Relaxed structures: Ni3Ge

In Ni3Ge, one Ge atom in 8 was replaced by Li, Mn or Co. All runs used one cell of 32 atoms, in which the atoms and the lattice relaxed.

Ni3Ge (Pm-3m), relaxed in r2SCAN+rVV10:
{"group": "Pm-3m", "cell": {"a": 3.521}, "sites": [["Ge", "1a", 0, 0, 0], ["Ni", "3c", 0, 0.5, 0.5]]}

Li substituting for Ge in Ni3Ge (Pm-3m), 1 in 8, spin-polarized, relaxed in r2SCAN:
{"group": "Pm-3m", "cell": {"a": 7.056}, "sites": [["Ge", "1b", 0.5, 0.5, 0.5], ["Ge", "3c", 0, 0.5, 0.5], ["Ge", "3d", 0, 0, 0.5], ["Li", "1a", 0, 0, 0], ["Ni", "12i", 0, 0.2501, 0.2501], ["Ni", "12j", 0.2501, 0.2501, 0.5]]}

Li substituting for Ge in Ni3Ge (Pm-3m), 1 in 8, spin-polarized, relaxed in PBEsol:
{"group": "Pm-3m", "cell": {"a": 7.038}, "sites": [["Ge", "1b", 0.5, 0.5, 0.5], ["Ge", "3c", 0, 0.5, 0.5], ["Ge", "3d", 0, 0, 0.5], ["Li", "1a", 0, 0, 0], ["Ni", "12i", 0, 0.2507, 0.2507], ["Ni", "12j", 0.2503, 0.2503, 0.5]]}

Li substituting for Ge in Ni3Ge (Pm-3m), 1 in 8, spin-polarized, relaxed in r2SCAN+rVV10:
{"group": "Pm-3m", "cell": {"a": 7.032}, "sites": [["Ge", "1b", 0.5, 0.5, 0.5], ["Ge", "3c", 0, 0.5, 0.5], ["Ge", "3d", 0, 0, 0.5], ["Li", "1a", 0, 0, 0], ["Ni", "12i", 0, 0.2499, 0.2499], ["Ni", "12j", 0.2501, 0.2501, 0.5]]}

Li substituting for Ge in Ni3Ge (Pm-3m), 1 in 8, spin-polarized, relaxed in HSE06 (doubtful):
{"group": "Pm-3m", "cell": {"a": 7.115}, "sites": [["Ge", "1b", 0.5, 0.5, 0.5], ["Ge", "3c", 0, 0.5, 0.5], ["Ge", "3d", 0, 0, 0.5], ["Li", "1a", 0, 0, 0], ["Ni", "12i", 0, 0.2504, 0.2504], ["Ni", "12j", 0.2505, 0.2505, 0.5]]}

Mn substituting for Ge in Ni3Ge (Pm-3m), 1 in 8, spin-polarized, relaxed in r2SCAN:
{"group": "Pm-3m", "cell": {"a": 7.073}, "sites": [["Ge", "1b", 0.5, 0.5, 0.5], ["Ge", "3c", 0, 0.5, 0.5], ["Ge", "3d", 0, 0, 0.5], ["Mn", "1a", 0, 0, 0], ["Ni", "12i", 0, 0.2513, 0.2513], ["Ni", "12j", 0.2505, 0.2505, 0.5]]}

Mn substituting for Ge in Ni3Ge (Pm-3m), 1 in 8, spin-polarized, relaxed in PBEsol:
{"group": "Pm-3m", "cell": {"a": 7.047}, "sites": [["Ge", "1b", 0.5, 0.5, 0.5], ["Ge", "3c", 0, 0.5, 0.5], ["Ge", "3d", 0, 0, 0.5], ["Mn", "1a", 0, 0, 0], ["Ni", "12i", 0, 0.2498, 0.2498], ["Ni", "12j", 0.2503, 0.2503, 0.5]]}

Mn substituting for Ge in Ni3Ge (Pm-3m), 1 in 8, spin-polarized, relaxed in r2SCAN+rVV10:
{"group": "Pm-3m", "cell": {"a": 7.049}, "sites": [["Ge", "1b", 0.5, 0.5, 0.5], ["Ge", "3c", 0, 0.5, 0.5], ["Ge", "3d", 0, 0, 0.5], ["Mn", "1a", 0, 0, 0], ["Ni", "12i", 0, 0.2512, 0.2512], ["Ni", "12j", 0.2505, 0.2505, 0.5]]}

Mn substituting for Ge in Ni3Ge (Pm-3m), 1 in 8, spin-polarized, relaxed in HSE06 (doubtful):
{"group": "Pm-3m", "cell": {"a": 7.104}, "sites": [["Ge", "1b", 0.5, 0.5, 0.5], ["Ge", "3c", 0, 0.5, 0.5], ["Ge", "3d", 0, 0, 0.5], ["Mn", "1a", 0, 0, 0], ["Ni", "12i", 0, 0.2522, 0.2522], ["Ni", "12j", 0.2512, 0.2512, 0.5]]}

Co substituting for Ge in Ni3Ge (Pm-3m), 1 in 8, spin-polarized, relaxed in r2SCAN:
{"group": "Pm-3m", "cell": {"a": 7.058}, "sites": [["Co", "1a", 0, 0, 0], ["Ge", "1b", 0.5, 0.5, 0.5], ["Ge", "3c", 0, 0.5, 0.5], ["Ge", "3d", 0, 0, 0.5], ["Ni", "12i", 0, 0.2483, 0.2483], ["Ni", "12j", 0.2499, 0.2499, 0.5]]}

Co substituting for Ge in Ni3Ge (Pm-3m), 1 in 8, spin-polarized, relaxed in PBEsol:
{"group": "Pm-3m", "cell": {"a": 7.039}, "sites": [["Co", "1a", 0, 0, 0], ["Ge", "1b", 0.5, 0.5, 0.5], ["Ge", "3c", 0, 0.5, 0.5], ["Ge", "3d", 0, 0, 0.5], ["Ni", "12i", 0, 0.248, 0.248], ["Ni", "12j", 0.2499, 0.2499, 0.5]]}

Co substituting for Ge in Ni3Ge (Pm-3m), 1 in 8, spin-polarized, relaxed in r2SCAN+rVV10:
{"group": "Pm-3m", "cell": {"a": 7.035}, "sites": [["Co", "1a", 0, 0, 0], ["Ge", "1b", 0.5, 0.5, 0.5], ["Ge", "3c", 0, 0.5, 0.5], ["Ge", "3d", 0, 0, 0.5], ["Ni", "12i", 0, 0.2482, 0.2482], ["Ni", "12j", 0.2499, 0.2499, 0.5]]}

Co substituting for Ge in Ni3Ge (Pm-3m), 1 in 8, spin-polarized, relaxed in HSE06 (doubtful):
{"group": "Pm-3m", "cell": {"a": 7.098}, "sites": [["Co", "1a", 0, 0, 0], ["Ge", "1b", 0.5, 0.5, 0.5], ["Ge", "3c", 0, 0.5, 0.5], ["Ge", "3d", 0, 0, 0.5], ["Ni", "12i", 0, 0.2491, 0.2491], ["Ni", "12j", 0.2504, 0.2504, 0.5]]}
